Relaxed structures: AgAlO2

Hydrostatic pressure was applied to AgAlO2. The atoms and the lattice relaxed at each pressure.

AgAlO2 (P63/mmc), relaxed in PBEsol (VASP):
{"group": "P6_3/mmc", "cell": {"a": 2.882, "c": 12.18}, "sites": [["Ag", "2c", "1/3", "2/3", 0.25], ["Al", "2a", 0, 0, 0], ["O", "4f", "1/3", "2/3", 0.0786]]}

AgAlO2 (P63/mmc), at 2 GPa, relaxed in PBEsol (VASP):
{"group": "P6_3/mmc", "cell": {"a": 2.869, "c": 12.149}, "sites": [["Ag", "2c", "1/3", "2/3", 0.25], ["Al", "2a", 0, 0, 0], ["O", "4f", "1/3", "2/3", 0.0788]]}

AgAlO2 (P63/mmc), at 4 GPa, relaxed in PBEsol (VASP):
{"group": "P6_3/mmc", "cell": {"a": 2.857, "c": 12.12}, "sites": [["Ag", "2c", "1/3", "2/3", 0.25], ["Al", "2a", 0, 0, 0], ["O", "4f", "1/3", "2/3", 0.0789]]}

AgAlO2 (P63/mmc), at 8 GPa, relaxed in PBEsol (VASP):
{"group": "P6_3/mmc", "cell": {"a": 2.834, "c": 12.065}, "sites": [["Ag", "2c", "1/3", "2/3", 0.25], ["Al", "2a", 0, 0, 0], ["O", "4f", "1/3", "2/3", 0.0792]]}
